Trigonal TePI from first principles

TePI was derived from TeAsI (P3m1) by replacing As by P.

The geometry is from r2SCAN+D3(BJ) (our DFT code, 500 eV cutoff) under symmetry constraints. Single-point runs followed with the hybrid HSE06+D3(BJ) (VASP). Values from rVV10 (our DFT code) follow a separate relaxation.

Computing times, on virtual CPUs of a shared AMD EPYC server
Method | k-points | One run
r2SCAN+D3(BJ) (our DFT code) | 8×8×5 | 21 s on 1 CPU
r2SCAN+D3(BJ) (VASP) | 8×8×5 | not given
rVV10 (our DFT code) | 8×8×5 | 12 s on 1 CPU
TASK (VASP) | 8×8×5 | not given
r2SCAN+rVV10 (VASP) | 8×8×5 | not given
DD-RSH-CAM (VASP) | 5×5×3 | not given
HSE06+D3(BJ) (VASP) | 5×5×3 | not given
RPA@r2SCAN (VASP) | n/a | not given
One run is the wall time to compute the 3-atom cell from scratch, at fixed geometry with those k-points, plus any analysis of its bands, orbitals and charges, which differs between methods. One run of DD-RSH-CAM (VASP) leaves out the run for its permittivity. The RPA's time for a cell covers about twenty starts of its program, on the primitive cell and several k-meshes, which count as one run.

Spin-orbit coupling is left out of the properties listed below, though the crystal holds I and Te. The formation energy's elemental references include the I2 molecule and orthorhombic P. For the thermal conductivity, force constants were fitted to randomly displaced supercells, with k-meshes of their own, for the phonons' Boltzmann equation with three-phonon, four-phonon and isotope scattering. The crystal is perfect, ordered and at its 0 K volume, and conduction and scattering by electrons are left out. With PBEsol, half of about 90 measured crystals came within a fifth and nine in ten within a factor of 1.7, not counting the softest and most anharmonic, for which no value is given. Heat that tunnels between modes is added, by Wigner's formula. In about ten layered crystals, r2SCAN with dispersion was typically 40% too high along the layers, and 0.8 to 2.2 times the measured value across them.

Property | r2SCAN+D3(BJ) | HSE06+D3(BJ) | rVV10
Band gap (eV) | 0.92 | 1.20 | 0.71
Formation energy (eV/atom) | −0.052 | n/a | −0.126
Volume per atom (Å³) | 29.69 | n/a | 30.61
Mean lattice thermal conductivity at 300 K (W/(m K)) | n/a | n/a | 2.22

In r2SCAN+D3(BJ) the gap is indirect; the valence edge is mainly Te p and I p. The cohesive energies that follow leave out zero-point motion and spin-orbit coupling. Auxiliary-field quantum Monte Carlo (AFQMC, in our DFT code with VASP) gives a cohesive energy of 2.33 ± 0.05 eV/atom at the r2SCAN+D3(BJ) geometry, while PBEsol gives 2.75, r2SCAN gives 2.23, Hartree-Fock gives 0.02 and the RPA on Hartree-Fock's orbitals gives 1.74.

At 0 K, r2SCAN+D3(BJ) finds no imaginary vibration at the zone centre. The RPA's numerical error is about 5 meV per atom in a crystal with a clear gap and 15 in one without, or at times three times that, so it doesn't resolve smaller differences. In RPA@r2SCAN (VASP), at the r2SCAN+D3(BJ) geometry, this crystal's formation energy from the elements is 0.017 eV/atom.

The crystal is trigonal (P3m1). Its primitive cell in POSCAR format:
TePI
1.0
3.9288 0 0
-1.9644 3.4024 0
0 0 6.6628
P Te I
1 1 1
Direct
0 0 0.0034
0.3333 0.6667 0.2236
0.6667 0.3333 0.7201